Computed properties of RbZn2BO3Cl2 (R32)

RbZn2BO3Cl2 was modelled from CsBe2BO3F2 (R32) by replacing Cs by Rb, then replacing Be by Zn, then replacing F by Cl.

Method
We optimised the atoms and lattice with plane-wave r2SCAN in VASP, keeping the symmetry. We then ran the hybrid HSE06@PBE (GPAW) on the result.

Computing times, on virtual CPUs of a shared server
Method | k-points | One run
r2SCAN (VASP) | 7×7×7 | not given
r2SCAN (GPAW) | 7×7×7 | 35 min on 8 CPUs
SCAN (VASP) | 7×7×7 | not given
HSE06@PBE (GPAW) | 4×4×4 | 12 min on 6 CPUs
One run is the wall time to compute the 9-atom cell from scratch, at fixed geometry with those k-points, plus any analysis of its bands, orbitals and charges, which differs between methods.

The cell's proportions changed by 23% as it relaxed. The HSE06@PBE k-mesh misses a band edge, which was reached by a step of 0.14 eV along the r2SCAN bands.

Structure
The crystal is trigonal (R32). Its primitive cell in POSCAR format:
RbZn2BO3Cl2
1.0
4.9816 0 0
2.4908 -4.3142 0
0 2.8761 -9.0939
Zn B O Cl Rb
2 1 3 2 1
Direct
0.8073 0.3855 0.5782
0.1927 0.6145 0.4218
0.5 0 0.5
0.2237 0 0.5
0.5 0.2763 0.5
0.7763 0.7237 0.5
0.7246 0.5508 0.8263
0.2754 0.4492 0.1737
0 0 0

Stability
At 0 K, local-orbital AM05 in the program SIESTA finds no imaginary vibration at the zone centre, though the machine-learned potential SevenNet-0 finds it unstable, with imaginary vibration in a supercell of 36 atoms (down to 37i cm⁻¹).

Properties
Method | Band gap (eV) | Formation energy (eV/atom) | Volume per atom (Å³) | Harmonic-mean electron mass (m_e)
r2SCAN | 4.35 | −2.056 | 21.72 | 0.492
HSE06@PBE | 5.69 | n/a | n/a | n/a

In r2SCAN the gap is indirect; the valence edge is mainly O p and Zn d; the conduction edge is mainly Zn s and O s.

Experiment
The measured lattice constant a is 4.9611 Å at 293 K (Yang et al., 2016), while r2SCAN gives 4.982 Å. The measured lattice constant c is 27.221 Å at 293 K (Yang et al., 2016), while r2SCAN gives 27.282 Å. The measured volume per atom is 21.49 Å³ at 293 K (Yang et al., 2016), while r2SCAN gives 21.72 Å³. The measured optical gap is 6.25 eV (quoted by Wu et al., 2018; an optical onset is not the band gap), while HSE06@PBE gives 5.69 eV.